Relaxed structures: Hf3ZrC4

One point defect at a time was put into Hf3ZrC4: C vacancy (next to 6 Hf); Zr-on-Hf antisite. The perfect cell has 64 atoms. Its lattice was held, and the atoms relaxed.

A neutral C vacancy (next to 6 Hf) in Hf3ZrC4 (Pm-3m), 64-atom cell, relaxed in r2SCAN:
{"group": "Pm-3m", "cell": {"a": 9.316}, "sites": [["C", "1b", 0.5, 0.5, 0.5], ["C", "3c", 0, 0.5, 0.5], ["C", "3d", 0, 0, 0.5], ["C", "12i", 0, 0.2489, 0.2489], ["C", "12j", 0.25, 0.25, 0.5], ["Hf", "6e", 0, 0, 0.2598], ["Hf", "6f", 0.2505, 0.5, 0.5], ["Hf", "12h", 0, 0.2519, 0.5], ["Zr", "8g", 0.2498, 0.2498, 0.2498]]}

A neutral C vacancy (next to 6 Hf) in Hf3ZrC4 (Pm-3m), 64-atom cell, relaxed in PBEsol:
{"group": "Pm-3m", "cell": {"a": 9.245}, "sites": [["C", "1b", 0.5, 0.5, 0.5], ["C", "3c", 0, 0.5, 0.5], ["C", "3d", 0, 0, 0.5], ["C", "12i", 0, 0.249, 0.249], ["C", "12j", 0.25, 0.25, 0.5], ["Hf", "6e", 0, 0, 0.259], ["Hf", "6f", 0.2504, 0.5, 0.5], ["Hf", "12h", 0, 0.2517, 0.5], ["Zr", "8g", 0.2499, 0.2499, 0.2499]]}

A neutral Zr-on-Hf antisite in Hf3ZrC4 (Pm-3m), 64-atom cell, relaxed in r2SCAN:
{"group": "P4/mmm", "cell": {"a": 9.316, "c": 9.316}, "sites": [["C", "2g", 0, 0, 0.2515], ["C", "2h", 0.5, 0.5, 0.25], ["C", "4i", 0, 0.5, 0.2501], ["C", "4l", 0, 0.2515, 0], ["C", "4m", 0, 0.2501, 0.5], ["C", "4n", 0.2501, 0.5, 0], ["C", "4o", 0.25, 0.5, 0.5], ["C", "8r", 0.2501, 0.2501, 0.2501], ["Hf", "1b", 0, 0, 0.5], ["Hf", "1c", 0.5, 0.5, 0], ["Hf", "1d", 0.5, 0.5, 0.5], ["Hf", "2e", 0, 0.5, 0.5], ["Hf", "2f", 0, 0.5, 0], ["Hf", "8s", 0, 0.2503, 0.2503], ["Hf", "8t", 0.2501, 0.5, 0.2501], ["Zr", "1a", 0, 0, 0], ["Zr", "4j", 0.2502, 0.2502, 0], ["Zr", "4k", 0.2501, 0.2501, 0.5]]}

A neutral Zr-on-Hf antisite in Hf3ZrC4 (Pm-3m), 64-atom cell, relaxed in PBEsol:
{"group": "P4/mmm", "cell": {"a": 9.245, "c": 9.245}, "sites": [["C", "2g", 0, 0, 0.2513], ["C", "2h", 0.5, 0.5, 0.25], ["C", "4i", 0, 0.5, 0.2501], ["C", "4l", 0, 0.2513, 0], ["C", "4m", 0, 0.2501, 0.5], ["C", "4n", 0.2501, 0.5, 0], ["C", "4o", 0.25, 0.5, 0.5], ["C", "8r", 0.25, 0.25, 0.25], ["Hf", "1b", 0, 0, 0.5], ["Hf", "1c", 0.5, 0.5, 0], ["Hf", "1d", 0.5, 0.5, 0.5], ["Hf", "2e", 0, 0.5, 0.5], ["Hf", "2f", 0, 0.5, 0], ["Hf", "8s", 0, 0.2502, 0.2502], ["Hf", "8t", 0.2501, 0.5, 0.25], ["Zr", "1a", 0, 0, 0], ["Zr", "4j", 0.2502, 0.2502, 0], ["Zr", "4k", 0.25, 0.25, 0.5]]}
